Relaxed structures: TaAl3

In TaAl3, every Ta atom was replaced by Ti, V or Nb. Each began in the structure of TaAl3, and the atoms and the lattice relaxed within its symmetry.

TaAl3 (I4/mmm), relaxed in PBE+rVV10L (VASP):
{"group": "I4/mmm", "cell": {"a": 3.852, "c": 8.552}, "sites": [["Al", "2b", 0, 0, 0.5], ["Al", "4d", 0, 0.5, 0.25], ["Ta", "2a", 0, 0, 0]]}

NbAl3 (I4/mmm), relaxed in PBE+rVV10L (VASP):
{"group": "I4/mmm", "cell": {"a": 3.844, "c": 8.615}, "sites": [["Al", "2b", 0, 0, 0.5], ["Al", "4d", 0, 0.5, 0.25], ["Nb", "2a", 0, 0, 0]]}
